Relaxed structures: YbGePCl

Biaxial strain was applied to YbGePCl in the (0001) plane. Positive strain is tensile. Indices refer to the conventional cell of the ordered crystal (R3m). The atoms and the rest of the lattice relaxed, so that the only stress is the imposed one.

YbGePCl (R3m), -0.8% biaxial strain in the (0001) plane, relaxed in rev-vdW-DF2 (VASP):
{"group": "R3m", "cell": {"a": 3.781, "c": 22.969}, "sites": [["Cl", "3a", 0, 0, 0.479], ["Ge", "3a", 0, 0, 0.2774], ["P", "3a", 0, 0, 0.9988], ["Yb", "3a", 0, 0, 0.7448]]}

YbGePCl (R3m), +0.8% biaxial strain in the (0001) plane, relaxed in rev-vdW-DF2 (VASP):
{"group": "R3m", "cell": {"a": 3.842, "c": 22.548}, "sites": [["Cl", "3a", 0, 0, 0.4793], ["Ge", "3a", 0, 0, 0.2767], ["P", "3a", 0, 0, 0.9988], ["Yb", "3a", 0, 0, 0.7451]]}

YbGePCl (R3m), +1.6% biaxial strain in the (0001) plane, relaxed in rev-vdW-DF2 (VASP):
{"group": "R3m", "cell": {"a": 3.872, "c": 22.345}, "sites": [["Cl", "3a", 0, 0, 0.4795], ["Ge", "3a", 0, 0, 0.2765], ["P", "3a", 0, 0, 0.9987], ["Yb", "3a", 0, 0, 0.7453]]}

YbGePCl (R3m), +1.6% biaxial strain in the (0001) plane, other dimensions held, relaxed in rev-vdW-DF2 (VASP):
{"group": "R3m", "cell": {"a": 3.872, "c": 22.763}, "sites": [["Cl", "3a", 0, 0, 0.4778], ["Ge", "3a", 0, 0, 0.2779], ["P", "3a", 0, 0, 0.9993], ["Yb", "3a", 0, 0, 0.7449]]}
